Relaxed structures from a DFT study of interstitial Pd in BN (P63/mmc)

They can include metastable forms and reference structures, such as a clean host or a free molecule. Learned potentials proposed many of the starting structures, and made any amorphous part.

A periodic cell (B48N48Pd), relaxed in r2SCAN+rVV10 with forces of up to 0.11 eV/Å left:
97
Lattice="3.7508 -6.4965 6.5286 -7.5016 0 6.5286 -5.001 -8.662 0" pbc="T T T"
N -3.759 -7.973 1.242
N -0.026 -1.501 1.359
N -6.255 -7.983 1.518
B -5.01 -7.256 1.461
N -2.503 -5.816 1.536
B -0.009 -2.934 1.491
B -1.26 -0.769 1.493
N -5.005 -5.82 1.591
B -3.753 -5.097 1.604
B -1.252 -5.097 1.577
N -1.256 -3.655 1.584
B -2.504 -2.932 1.628
N -2.506 -1.487 1.613
N -3.752 -3.655 1.68
Pd -3.189 -8.702 3.283
N -8.74 -9.383 4.842
B -4.991 -1.442 4.828
B -7.49 -10.103 4.911
B -8.744 -7.938 4.852
N -7.496 -7.215 4.908
B -7.497 -5.772 4.9
N -6.247 -5.048 4.924
N 1.256 -5.049 4.916
B -6.244 -3.607 4.869
B -3.743 -3.609 4.916
N -4.992 -2.886 4.854
N -2.492 -2.885 4.917
B -3.739 -12.268 4.973
N -4.989 -11.545 4.996
N -2.489 -11.547 5.012
N -6.243 -9.377 5.016
B -6.249 -7.93 5.033
N 0.011 -7.213 5.033
B -5.001 -5.766 5.041
B 0.006 -5.769 4.982
N -3.743 -5.05 5.018
N -1.243 -5.046 5.002
B -1.241 -3.603 4.96
B -5.001 -10.107 5.099
B -2.491 -5.766 5.104
B -2.484 -10.109 5.168
N -1.225 -9.38 5.204
B -3.76 -7.916 5.242
B -1.231 -7.929 5.186
N -5.015 -7.198 5.178
N -3.749 -9.392 5.322
N -2.483 -7.2 5.289
N -9.992 -10.161 7.811
B -11.272 -9.447 7.838
B -8.741 -9.431 7.924
N -8.737 -7.981 7.902
B -9.997 -7.254 7.922
B -5 -2.932 8.001
B -7.503 -11.591 8.147
N -7.501 -10.148 8.09
B -7.498 -7.261 8.075
N -7.502 -5.818 8.122
B -6.253 -5.092 8.145
N -6.254 -3.649 8.061
N -3.754 -3.649 8.129
B -3.752 -13.759 8.159
N -6.254 -12.313 8.214
N -3.751 -12.315 8.207
B -5.002 -11.592 8.227
B -2.502 -11.591 8.205
N -5.004 -10.148 8.247
B -6.253 -9.426 8.18
N -6.252 -7.983 8.182
B -5.004 -7.257 8.238
B -0.003 -7.261 8.211
N -5.004 -5.813 8.215
N -0.002 -5.817 8.207
B -3.754 -5.091 8.21
B -1.252 -5.094 8.231
N -2.503 -10.149 8.267
B -3.753 -9.424 8.276
B -1.251 -9.428 8.252
N -3.754 -7.979 8.284
N -1.252 -7.984 8.266
B -2.501 -7.258 8.275
N -2.504 -5.813 8.256
B -7.493 -14.434 11.349
N -2.493 -7.217 11.338
N -8.744 -13.712 11.377
N -6.243 -13.711 11.356
B -6.246 -12.268 11.402
N -4.995 -11.546 11.406
B -4.994 -10.102 11.415
N -3.743 -9.382 11.377
B -3.744 -7.939 11.364
N -4.994 -7.214 11.391
B -4.995 -5.77 11.399
B -8.744 -12.269 11.454
N -7.494 -11.544 11.462
N -6.242 -9.379 11.477
B -6.242 -7.936 11.473
B -7.49 -10.102 11.555

A periodic cell (B48N48Pd), relaxed in r2SCAN+rVV10 with forces of up to 0.25 eV/Å left:
97
Lattice="3.7508 -6.4965 6.5286 -7.5016 0 6.5286 -5.001 -8.662 0" pbc="T T T"
B -2.519 -7.217 1.609
N -2.517 -5.773 1.638
B -1.267 -5.049 1.638
B -3.764 -9.385 1.688
N -3.767 -7.939 1.68
N -5.016 -5.773 1.7
B -3.768 -5.05 1.7
B -0.009 -2.888 1.724
B -5.018 -7.216 1.753
N -3.772 -3.611 1.788
N -1.262 -3.611 1.755
N -0.003 -1.448 1.8
N -6.263 -7.926 1.893
B -2.516 -2.897 1.866
B -1.258 -0.719 1.894
N -2.514 -1.453 2.128
N -0.01 -7.175 4.514
N -1.253 -9.345 4.69
B -1.26 -7.903 4.679
B -0.006 -5.727 4.677
N 1.248 -5.009 4.687
B -3.754 -12.231 4.813
N -2.503 -11.51 4.816
B -2.501 -10.066 4.809
N -2.499 -7.179 4.827
N -1.25 -5.016 4.834
N -5.002 -11.511 4.899
B -5.001 -10.066 4.931
N -3.749 -9.344 4.887
B -3.751 -7.901 4.893
N -5 -7.179 4.941
B -7.505 -5.736 4.892
B -5.004 -5.735 4.929
B -2.503 -5.736 4.868
N -6.255 -5.012 4.902
N -3.752 -5.014 4.932
B -6.257 -3.569 4.86
B -1.252 -3.571 4.912
N -5.007 -2.847 4.932
B -5.007 -1.403 4.929
B -7.505 -10.067 4.985
N -8.757 -9.344 4.982
N -6.252 -9.345 4.979
B -8.757 -7.901 4.95
B -6.253 -7.901 4.959
N -7.505 -7.178 4.953
B -3.755 -3.57 4.952
N -2.502 -2.851 4.975
Pd 1.196 -7.609 6.546
B -6.267 -9.387 8.047
N -6.269 -7.941 8.032
B -7.52 -7.216 8.049
B -7.516 -11.551 8.101
N -10.017 -10.107 8.131
N -7.519 -10.107 8.06
N -5.016 -10.107 8.074
B -8.769 -9.384 8.081
B -3.766 -9.385 8.112
N -8.77 -7.94 8.074
N -3.769 -7.942 8.099
B -5.017 -7.218 8.053
N -7.52 -5.772 8.08
N -5.017 -5.774 8.065
B -6.267 -5.052 8.088
B -3.764 -5.055 8.11
N -6.266 -3.61 8.142
N -3.765 -3.611 8.103
B -5.016 -2.889 8.121
N -6.267 -12.271 8.16
N -3.769 -12.269 8.238
B -2.516 -11.551 8.213
B -5.017 -11.549 8.155
N -2.519 -10.109 8.182
B -2.519 -7.222 8.204
N -2.516 -5.777 8.184
B -1.274 -9.386 8.283
N -1.283 -7.946 8.342
B -1.265 -5.051 8.256
B -3.768 -13.707 8.371
B -0.026 -7.217 8.421
N -0.024 -5.759 8.422
B -6.251 -7.917 10.941
N -6.253 -9.37 10.99
N -4.993 -7.177 11.043
B -7.507 -10.075 11.166
B -5.003 -10.077 11.188
B -3.746 -7.904 11.226
B -5.001 -5.729 11.192
N -8.757 -13.678 11.325
B -8.756 -12.233 11.334
N -7.506 -11.51 11.303
N -5.004 -11.512 11.335
N -3.755 -9.348 11.253
B -7.506 -14.397 11.387
N -6.257 -13.674 11.439
B -6.257 -12.232 11.36
N -2.509 -7.18 11.382

A periodic cell (B48N48Pd, charge -1, net moment 1 μB), relaxed in r2SCAN+rVV10 with forces of up to 0.16 eV/Å left:
97
Lattice="3.7508 -6.4965 6.5286 -7.5016 0 6.5286 -5.001 -8.662 0" pbc="T T T"
B -2.483 -2.896 1.404
B -1.234 -0.73 1.377
B -4.983 -7.224 1.503
N -3.739 -3.614 1.475
N -3.738 -7.948 1.632
N -4.987 -5.779 1.553
N -2.489 -5.778 1.645
B -3.738 -5.054 1.571
N -1.238 -3.615 1.562
B 0.011 -2.892 1.612
N 0.01 -1.449 1.568
B -3.74 -9.392 1.66
B -2.489 -7.223 1.683
B -1.238 -5.056 1.653
Pd -8.023 -8.944 3.27
N -1.241 -9.37 4.836
B -1.242 -7.925 4.824
N 0.01 -7.205 4.786
B 0.006 -5.759 4.808
N -1.244 -5.037 4.838
N 1.259 -5.037 4.8
B -3.75 -12.254 4.864
N -4.995 -11.53 4.944
N -2.495 -11.535 4.866
B -2.493 -10.09 4.887
N -2.491 -7.201 4.859
B -2.494 -5.756 4.875
N -3.743 -5.037 4.94
B -1.251 -3.591 4.939
N -3.737 -9.366 4.978
B -3.739 -7.923 4.971
B -4.991 -5.757 5.009
N -6.242 -5.037 5.019
B -6.235 -3.593 4.988
B -3.737 -3.591 5.021
N -2.492 -2.878 5.043
B -7.515 -10.069 5.097
B -4.994 -10.083 5.073
B -8.739 -7.951 5.117
N -4.982 -7.198 5.081
B -7.489 -5.769 5.095
N -4.993 -2.871 5.069
B -6.225 -7.921 5.244
B -4.993 -1.428 5.211
N -6.217 -9.367 5.282
N -7.476 -7.189 5.29
N -8.779 -9.387 5.52
N 1.279 -7.968 7.713
N 0.002 -5.756 7.719
N -2.469 -14.435 7.846
N -1.264 -7.959 7.848
B -3.734 -13.718 7.888
B 0.001 -7.232 7.851
B -1.243 -9.388 7.982
B -2.492 -7.229 8.006
N -2.487 -5.78 8.035
B -1.237 -5.052 7.955
N -6.237 -12.278 8.12
N -3.737 -12.28 8.055
B -4.985 -11.558 8.14
B -2.488 -11.557 8.087
N -2.488 -10.115 8.096
N -3.74 -7.947 8.143
B -7.485 -11.555 8.21
N -4.985 -10.116 8.222
B -3.737 -9.392 8.156
B -4.989 -7.226 8.212
N -7.49 -5.779 8.248
N -4.987 -5.78 8.208
B -6.239 -5.059 8.229
B -3.733 -5.06 8.158
N -6.241 -3.615 8.223
N -3.737 -3.616 8.218
B -4.989 -2.892 8.245
N -9.995 -10.113 8.279
N -7.486 -10.115 8.28
B -8.739 -9.39 8.254
B -6.237 -9.393 8.257
N -8.742 -7.943 8.281
N -6.238 -7.947 8.271
B -7.492 -7.225 8.265
B -6.24 -7.93 11.336
N -4.99 -7.206 11.337
B -4.991 -5.761 11.348
N -8.743 -13.7 11.392
B -8.744 -12.258 11.391
N -7.493 -11.538 11.406
B -7.492 -10.095 11.366
B -4.987 -10.099 11.42
N -6.239 -9.376 11.352
N -3.739 -9.37 11.448
B -3.738 -7.924 11.433
B -7.491 -14.424 11.502
B -6.242 -12.267 11.49
N -4.989 -11.539 11.496
N -6.253 -13.698 11.578
N -2.493 -7.207 11.556

A periodic cell (B100N100Pd, charge +2, net moment 2 μB), relaxed in r2SCAN+rVV10:
201
Lattice="12.5026 0 0 6.2513 10.8276 0 0 0 13.0573" pbc="T T T"
Pd 0 0 0
N 6.252 0.718 1.631
B 5.007 1.442 1.646
B 7.497 1.442 1.644
N 5.002 2.882 1.625
N 7.502 2.882 1.621
B 3.757 3.607 1.649
B 6.252 3.604 1.62
B 8.747 3.607 1.643
N 3.752 5.047 1.637
N 6.252 5.048 1.625
N 8.752 5.047 1.63
B 5.002 5.763 1.649
B 7.502 5.763 1.646
B 10.001 5.769 1.645
N 12.503 7.213 1.641
B 12.503 10.102 1.647
N 3.752 0.717 1.692
N 8.752 0.717 1.689
B 9.977 1.453 1.748
N 2.502 2.883 1.695
N 10.003 2.882 1.689
B 11.248 3.615 1.724
B 13.759 3.615 1.728
N 11.252 5.048 1.656
N 13.755 5.048 1.66
B 12.503 5.771 1.658
B 15.005 5.769 1.651
N 5.002 7.213 1.695
N 7.503 7.213 1.693
N 10.003 7.212 1.657
N 15.004 7.212 1.66
B 8.759 7.926 1.724
B 11.255 7.934 1.657
B 13.752 7.934 1.658
B 16.247 7.926 1.726
N 11.254 9.38 1.657
N 13.753 9.38 1.657
B 10.014 10.1 1.725
B 14.992 10.1 1.724
B 2.527 1.453 1.752
N 12.504 2.894 1.808
B 6.252 7.906 1.751
N 8.762 9.374 1.807
N 16.244 9.374 1.806
N 1.252 0.718 1.873
N 11.252 0.718 1.87
B 12.503 1.479 1.931
N 6.252 9.378 1.87
B 7.537 10.082 1.929
B 17.47 10.081 1.929
B 3.754 0.722 4.931
B 6.252 0.722 4.913
B 8.75 0.722 4.925
B 11.25 0.724 4.948
N 2.501 1.444 4.933
N 5.001 1.444 4.912
N 7.502 1.444 4.908
N 10.002 1.444 4.925
N 12.503 1.444 4.936
B 2.502 2.89 4.931
B 5.002 2.888 4.912
B 7.501 2.888 4.908
B 10.001 2.89 4.924
B 12.503 2.892 4.938
N 3.751 3.61 4.913
N 6.252 3.61 4.901
N 8.752 3.61 4.907
N 11.252 3.61 4.923
N 13.753 3.61 4.927
B 3.751 5.054 4.915
B 6.252 5.053 4.91
B 8.753 5.054 4.912
B 11.253 5.055 4.918
B 13.753 5.055 4.92
N 5.001 5.775 4.911
N 7.502 5.775 4.91
N 10.003 5.775 4.91
N 12.503 5.775 4.911
N 15.003 5.775 4.912
B 5 7.217 4.928
B 7.503 7.217 4.928
B 10.004 7.218 4.919
B 12.503 7.219 4.912
B 15.002 7.218 4.919
N 6.252 7.941 4.93
N 8.752 7.94 4.927
N 11.253 7.941 4.912
N 13.753 7.941 4.911
N 16.253 7.941 4.926
B 6.252 9.382 4.949
B 8.756 9.382 4.94
B 11.254 9.383 4.92
B 13.752 9.383 4.918
B 16.25 9.382 4.937
N 7.502 10.106 4.938
N 10.003 10.106 4.928
N 12.503 10.106 4.911
N 15.003 10.106 4.924
N 17.503 10.106 4.935
B 1.253 0.724 4.952
N 1.25 0.721 8.122
N 3.751 0.721 8.133
N 6.251 0.721 8.146
N 8.751 0.721 8.129
N 11.252 0.721 8.119
B 2.504 1.445 8.12
B 5.002 1.444 8.139
B 7.5 1.444 8.137
B 9.998 1.445 8.117
B 12.502 1.445 8.108
N 2.501 2.887 8.132
N 5.001 2.887 8.146
N 7.501 2.887 8.146
N 10.001 2.887 8.13
N 12.502 2.886 8.128
B 3.752 3.609 8.138
B 6.251 3.608 8.145
B 8.75 3.609 8.138
B 11.25 3.61 8.129
B 13.754 3.61 8.129
N 3.751 5.052 8.145
N 6.251 5.052 8.146
N 8.751 5.052 8.147
N 11.252 5.052 8.147
N 13.753 5.052 8.146
B 5.001 5.772 8.137
B 7.501 5.772 8.139
B 10.001 5.773 8.145
B 12.502 5.774 8.147
B 15.003 5.773 8.142
N 5.001 7.217 8.13
N 7.501 7.217 8.134
N 15.003 7.217 8.144
B 6.251 7.935 8.119
B 8.753 7.937 8.133
B 11.252 7.939 8.149
B 13.752 7.939 8.145
B 16.252 7.937 8.127
N 6.251 9.383 8.121
N 8.752 9.383 8.132
N 11.252 9.383 8.149
N 13.753 9.383 8.145
N 16.253 9.383 8.124
B 7.503 10.103 8.11
B 10.004 10.105 8.132
B 12.502 10.105 8.144
B 15 10.105 8.127
B 17.501 10.103 8.105
N 10.002 7.217 8.15
N 12.502 7.217 8.156
B 1.284 0.746 11.128
B 11.217 0.746 11.128
B 6.251 9.348 11.126
N 12.502 1.449 11.187
N 9.992 1.453 11.25
N 6.25 7.933 11.249
N 7.502 10.109 11.186
N 17.501 10.109 11.184
B 3.762 0.727 11.333
B 8.739 0.727 11.332
N 2.509 1.453 11.251
B 2.506 2.901 11.331
B 9.994 2.901 11.333
B 12.502 2.921 11.306
B 4.995 7.212 11.33
B 7.506 7.213 11.333
B 8.777 9.374 11.309
B 16.227 9.374 11.305
B 6.251 0.725 11.41
N 5.001 1.447 11.4
N 7.5 1.447 11.4
B 5.002 2.893 11.399
B 7.499 2.893 11.4
N 3.75 3.615 11.397
N 6.25 3.614 11.416
N 8.751 3.615 11.401
N 11.251 3.614 11.365
N 13.752 3.614 11.363
B 3.749 5.058 11.407
B 6.251 5.056 11.4
B 8.752 5.058 11.412
B 11.252 5.064 11.411
B 13.752 5.064 11.408
N 4.999 5.779 11.397
N 7.501 5.779 11.401
N 10.002 5.779 11.427
N 12.502 5.779 11.432
N 15.002 5.779 11.421
B 10.007 7.22 11.414
B 12.502 7.223 11.437
B 14.996 7.22 11.408
N 8.751 7.945 11.368
N 11.252 7.945 11.436
N 13.752 7.945 11.433
N 16.252 7.944 11.363
B 11.257 9.385 11.413
B 13.747 9.385 11.411
N 10.002 10.11 11.368
N 12.502 10.109 11.426
N 15.002 10.11 11.365

A periodic cell (B100N100Pd), relaxed in r2SCAN+rVV10:
201
Lattice="12.5026 0 0 6.2513 10.8276 0 0 0 13.0573" pbc="T T T"
N 6.255 0.722 1.631
B 5.005 1.445 1.635
N 5.005 2.889 1.625
N 7.505 2.887 1.627
B 3.754 3.61 1.644
B 6.254 3.61 1.62
B 8.754 3.609 1.639
N 6.253 5.055 1.634
N 8.753 5.053 1.614
N 11.254 5.051 1.629
N 13.754 5.051 1.641
B 7.503 5.775 1.639
B 10.003 5.774 1.619
B 12.504 5.773 1.63
N 10.002 7.219 1.623
N 12.502 7.217 1.624
B 11.252 7.94 1.623
N 11.252 9.384 1.623
B 12.503 10.105 1.64
N 3.754 0.723 1.673
B 2.507 1.446 1.745
B 7.505 1.442 1.665
N 2.504 2.888 1.684
N 10.004 2.885 1.701
N 12.505 2.887 1.746
B 11.254 3.608 1.692
B 13.756 3.609 1.687
N 3.753 5.054 1.65
B 5.002 5.777 1.678
B 15.004 5.773 1.661
N 7.502 7.22 1.702
N 15.001 7.216 1.706
B 8.753 7.941 1.685
B 13.751 7.939 1.674
N 8.753 9.385 1.737
N 13.751 9.383 1.693
B 10.004 10.107 1.673
N 8.753 0.719 1.769
B 9.997 1.448 1.821
N 5 7.22 1.778
B 6.253 7.932 1.825
B 16.245 7.934 1.828
B 14.995 10.101 1.82
N 1.262 0.728 1.889
B 12.511 1.452 1.883
B 7.513 10.106 1.88
N 11.25 0.731 1.999
N 6.259 9.375 2
N 16.228 9.368 1.983
B 17.48 10.091 2.021
B 3.749 0.722 4.925
B 6.249 0.722 4.912
B 8.748 0.721 4.947
N 2.499 1.443 4.942
N 4.999 1.443 4.908
N 7.499 1.443 4.919
B 2.499 2.887 4.928
B 4.999 2.887 4.909
B 7.499 2.887 4.91
B 9.999 2.887 4.933
B 12.501 2.887 4.944
N 3.749 3.608 4.915
N 6.249 3.608 4.903
N 8.749 3.609 4.91
N 11.25 3.609 4.926
N 13.751 3.609 4.926
B 3.749 5.052 4.92
B 6.249 5.052 4.914
B 8.75 5.052 4.905
B 11.25 5.053 4.906
B 13.751 5.052 4.913
N 4.999 5.774 4.927
N 7.499 5.774 4.91
N 10 5.774 4.897
N 12.5 5.773 4.901
N 15.001 5.773 4.918
B 7.5 7.217 4.93
B 10 7.218 4.903
B 12.5 7.217 4.901
B 15.001 7.217 4.933
N 8.75 7.939 4.921
N 11.25 7.94 4.895
N 13.75 7.939 4.915
B 8.75 9.383 4.939
B 11.249 9.383 4.907
B 13.75 9.384 4.925
N 10 10.105 4.918
N 12.499 10.105 4.908
B 1.249 0.722 4.963
B 11.25 0.722 4.977
N 9.999 1.444 4.959
N 12.501 1.444 4.968
B 4.999 7.217 4.952
N 6.249 7.938 4.961
N 16.25 7.938 4.96
B 6.25 9.383 4.978
B 16.25 9.382 4.972
N 7.5 10.105 4.967
N 15 10.105 4.958
N 17.501 10.105 4.986
N 1.252 0.723 8.087
N 3.752 0.723 8.135
N 8.752 0.722 8.116
N 11.253 0.723 8.075
B 2.501 1.444 8.115
B 5.003 1.444 8.148
B 7.502 1.444 8.14
B 10.003 1.444 8.102
B 12.503 1.445 8.087
N 2.501 2.888 8.126
N 7.503 2.887 8.146
N 10.003 2.888 8.117
N 12.503 2.889 8.098
B 3.751 3.61 8.142
B 8.753 3.61 8.137
B 11.253 3.61 8.119
B 13.753 3.61 8.118
N 3.752 5.053 8.14
N 6.252 5.053 8.143
N 8.753 5.053 8.143
N 11.253 5.054 8.136
N 13.754 5.054 8.134
B 5.002 5.775 8.134
B 7.503 5.774 8.137
B 10.003 5.775 8.143
B 12.503 5.775 8.141
B 15.004 5.775 8.137
N 5.002 7.218 8.114
N 7.503 7.218 8.12
N 10.004 7.218 8.145
N 12.504 7.218 8.149
N 15.003 7.218 8.13
B 6.253 7.94 8.103
B 8.753 7.94 8.124
B 11.253 7.94 8.149
B 13.753 7.94 8.138
B 16.254 7.94 8.11
N 6.252 9.383 8.078
N 8.753 9.383 8.108
N 11.254 9.384 8.15
N 13.754 9.383 8.136
N 16.253 9.383 8.092
B 7.502 10.106 8.09
B 10.003 10.105 8.132
B 12.504 10.106 8.146
B 15.004 10.106 8.113
B 17.504 10.106 8.08
N 6.252 0.722 8.152
N 5.002 2.888 8.151
B 6.253 3.61 8.15
N 17.491 10.099 10.981
B 1.26 0.728 11.148
B 11.247 0.735 11.146
N 12.513 1.461 11.091
B 6.259 9.375 11.148
N 7.521 10.107 11.097
N 9.989 1.452 11.23
N 6.252 7.927 11.237
B 16.242 9.378 11.208
B 8.747 0.726 11.304
N 2.502 1.446 11.291
B 2.499 2.889 11.348
B 9.997 2.889 11.321
B 12.504 2.892 11.255
N 11.251 3.609 11.332
N 13.753 3.612 11.343
B 5.001 7.214 11.303
B 7.5 7.215 11.329
N 8.75 7.941 11.347
N 16.252 7.937 11.297
B 8.756 9.385 11.268
N 15 10.107 11.3
B 3.75 0.722 11.36
B 6.249 0.722 11.414
N 4.999 1.443 11.418
N 7.498 1.444 11.391
B 4.998 2.887 11.418
B 7.498 2.888 11.404
N 3.748 3.609 11.408
N 6.248 3.608 11.425
N 8.748 3.61 11.395
B 3.748 5.053 11.405
B 6.249 5.052 11.403
B 8.749 5.053 11.409
B 11.25 5.051 11.4
B 13.751 5.054 11.397
N 4.998 5.773 11.385
N 7.499 5.773 11.399
N 10 5.774 11.422
N 12.5 5.775 11.417
N 15.001 5.775 11.41
B 9.998 7.218 11.409
B 12.501 7.218 11.426
B 15.002 7.218 11.38
N 11.25 7.939 11.429
N 13.752 7.941 11.41
B 11.251 9.383 11.416
B 13.752 9.385 11.386
N 10.003 10.106 11.362
N 12.502 10.106 11.426
Pd 18.081 10.447 13.038

A periodic cell (B100N100Pd, charge -2), relaxed in r2SCAN+rVV10:
201
Lattice="12.5026 0 0 6.2513 10.8276 0 0 0 13.0573" pbc="T T T"
N 3.752 0.721 1.618
N 6.256 0.721 1.619
B 5.004 1.442 1.598
N 2.502 2.886 1.628
N 5.003 2.887 1.601
N 7.505 2.886 1.624
B 3.752 3.609 1.605
B 6.254 3.609 1.602
B 8.756 3.608 1.626
B 13.754 3.608 1.633
N 3.753 5.054 1.629
N 6.253 5.054 1.625
N 8.754 5.052 1.597
N 11.255 5.052 1.601
N 13.755 5.053 1.605
B 7.504 5.776 1.623
B 10.004 5.774 1.588
B 12.505 5.774 1.592
B 15.005 5.776 1.63
N 10.004 7.218 1.591
N 12.506 7.218 1.596
B 8.753 7.94 1.645
B 11.255 7.94 1.584
N 11.255 9.383 1.59
B 10.003 10.105 1.615
B 12.507 10.104 1.619
B 2.499 1.441 1.663
B 7.508 1.441 1.661
N 10.005 2.886 1.697
N 12.505 2.887 1.701
B 11.255 3.608 1.661
B 5.003 5.778 1.666
N 7.504 7.219 1.686
N 15.006 7.218 1.693
B 13.756 7.94 1.651
N 8.754 9.384 1.682
N 13.757 9.383 1.687
N 1.253 0.722 1.787
N 8.754 0.722 1.787
B 10.006 1.447 1.828
B 12.505 1.447 1.829
N 5.004 7.217 1.788
B 6.257 7.938 1.821
B 16.252 7.938 1.824
B 7.508 10.103 1.82
B 15.003 10.103 1.821
N 11.255 0.74 2.008
N 6.271 9.374 2.002
N 16.241 9.374 2.003
B 17.507 10.105 2.003
B 3.746 0.724 4.904
B 6.247 0.724 4.9
N 2.497 1.445 4.925
N 4.997 1.445 4.885
N 7.496 1.446 4.915
B 2.496 2.888 4.912
B 4.997 2.888 4.891
B 7.496 2.888 4.902
B 9.996 2.887 4.936
B 12.498 2.887 4.944
N 3.747 3.61 4.891
N 6.246 3.61 4.885
N 8.745 3.611 4.897
N 11.247 3.61 4.914
N 13.749 3.61 4.907
B 3.747 5.054 4.906
B 6.246 5.054 4.901
B 8.747 5.054 4.885
B 11.247 5.053 4.884
B 13.749 5.053 4.893
N 4.996 5.774 4.916
N 7.496 5.775 4.889
N 9.997 5.776 4.867
N 12.498 5.775 4.873
N 14.999 5.774 4.898
B 7.495 7.22 4.925
B 9.997 7.22 4.875
B 12.499 7.22 4.877
B 15 7.219 4.93
N 8.747 7.942 4.897
N 11.248 7.942 4.862
N 13.749 7.941 4.898
B 8.746 9.387 4.928
B 11.248 9.386 4.88
B 13.75 9.386 4.923
N 9.998 10.108 4.891
N 12.497 10.108 4.886
B 1.245 0.723 4.975
B 8.747 0.723 4.966
B 11.247 0.722 5.018
N 9.996 1.446 4.981
N 12.499 1.446 4.986
B 4.997 7.22 4.965
N 6.247 7.941 4.971
N 16.248 7.939 4.972
B 6.245 9.387 5.012
B 16.25 9.386 5.01
N 7.498 10.108 4.977
N 14.997 10.108 4.971
N 17.498 10.108 5.022
N 1.249 0.722 8.135
N 3.751 0.722 8.11
N 6.251 0.722 8.111
N 8.752 0.722 8.14
B 2.491 1.439 8.123
B 5.001 1.442 8.12
B 7.51 1.439 8.127
B 12.484 1.439 8.148
N 2.5 2.889 8.107
N 5.001 2.888 8.121
N 7.502 2.889 8.113
N 10.001 2.895 8.084
N 12.502 2.895 8.078
B 3.748 3.611 8.117
B 6.253 3.612 8.12
B 8.755 3.61 8.102
B 11.252 3.61 8.092
B 13.749 3.609 8.096
N 3.75 5.054 8.104
N 6.252 5.054 8.106
N 8.753 5.055 8.094
N 11.252 5.057 8.092
N 13.751 5.055 8.088
B 5.001 5.787 8.118
B 7.502 5.78 8.097
B 10.002 5.776 8.099
B 12.502 5.776 8.095
B 15.002 5.78 8.092
N 5 7.221 8.13
N 7.506 7.216 8.077
N 10.005 7.218 8.092
N 12.5 7.218 8.087
N 14.998 7.216 8.069
B 8.751 7.941 8.09
B 11.252 7.941 8.097
B 13.753 7.941 8.083
B 6.254 7.96 8.145
B 16.249 7.96 8.143
N 8.757 9.382 8.079
N 11.252 9.383 8.093
N 13.747 9.382 8.074
B 7.487 10.095 8.148
B 9.999 10.104 8.099
B 12.505 10.104 8.097
B 15.016 10.095 8.147
N 11.252 0.739 8.208
B 10.019 1.439 8.152
N 6.265 9.377 8.207
N 16.239 9.377 8.206
B 17.503 10.106 8.676
N 17.503 10.107 10.296
B 11.252 0.61 11.158
B 1.254 0.724 11.195
B 8.748 0.724 11.197
N 9.991 1.438 11.162
N 12.513 1.438 11.161
B 5.001 7.214 11.19
N 6.24 7.934 11.157
N 16.264 7.934 11.156
B 6.154 9.44 11.155
B 16.35 9.44 11.154
N 7.501 10.118 11.16
N 15.003 10.118 11.16
B 3.75 0.724 11.349
N 2.509 1.449 11.312
N 7.492 1.449 11.317
B 2.501 2.886 11.347
B 10.003 2.86 11.278
B 12.501 2.86 11.274
N 11.252 3.602 11.322
N 13.753 3.606 11.342
B 3.752 5.053 11.345
B 6.249 5.053 11.349
N 5.001 5.764 11.309
N 7.498 5.776 11.348
N 15.006 5.776 11.34
B 7.478 7.234 11.276
B 15.026 7.233 11.271
N 8.745 7.944 11.324
N 13.759 7.944 11.32
B 8.727 9.397 11.276
B 13.777 9.397 11.275
N 9.999 10.108 11.347
N 12.505 10.108 11.347
B 6.252 0.724 11.351
N 5.001 1.446 11.389
B 5.001 2.888 11.386
B 7.5 2.886 11.352
N 3.752 3.609 11.385
N 6.25 3.609 11.389
N 8.751 3.606 11.351
B 11.252 5.043 11.361
B 8.747 5.051 11.362
B 13.757 5.051 11.356
N 10 5.774 11.376
N 12.503 5.774 11.372
B 9.993 7.224 11.363
B 12.511 7.224 11.36
N 11.252 7.942 11.375
B 11.252 9.389 11.36
Pd 17.503 10.103 12.86
